NbMo3C2N2 (P3m1)

The starting structure is that of MoN (P6_3/mmc), with 1/4 of the Mo replaced by Nb and 1/2 of the N replaced by C in one ordered arrangement.

Method
The geometry is from PBEsol (Quantum ESPRESSO, 80 Ry cutoff) under symmetry constraints. Values from the machine-learned potential MACE-MPA-0 follow a separate relaxation.

Computing times, on virtual CPUs of a shared server
Method | k-points | One run
PBEsol (Quantum ESPRESSO) | 14×14×3 | 1.9 min on 8 CPUs
r2SCAN (VASP) | 14×14×3 | not given
MACE-MPA-0 | n/a | under 1 s on 1 CPU
One run is the wall time to compute the 8-atom cell from scratch, at fixed geometry with those k-points, plus any analysis of its bands, orbitals and charges, which differs between methods.

The density of states is a broadened average over interpolated bands, and can be 20% or more from the value at the Fermi level itself. The formation energy's elemental references include diamond-cubic C. The k-mesh alone can make changes of about 3% in the density of states, so its trend here is hardly resolved.

Structure
The crystal is trigonal (P3m1). Its primitive cell in fractional coordinates:
a, b, c = 2.89, 2.89, 11.359 Å; α, β, γ = 90°, 90°, 120°
C 0.3333 0.6667 0.3792
C 0.6667 0.3333 0.6315
N 0.6667 0.3333 0.8713
N 0.3333 0.6667 0.1196
Nb 0 0 0.2485
Mo 0 0 0.7505
Mo 0 0 0.5017
Mo 0 0 0.9977

Properties
Property | Method and value
Formation energy (eV/atom) | PBEsol gives −0.503, MACE-MPA-0 gives −0.290
Volume per atom (Å³) | PBEsol gives 10.27, MACE-MPA-0 gives 10.50
Bulk modulus (GPa) | MACE-MPA-0 gives 378
Density of states at E_F (states/eV per atom) | PBEsol gives 0.33

It has no band gap in PBEsol, and the states at the Fermi level are mainly Mo d.

Stability
At 0 K, MACE-MPA-0 finds it unstable, with imaginary vibration in a supercell of 32 atoms (down to 27i cm⁻¹).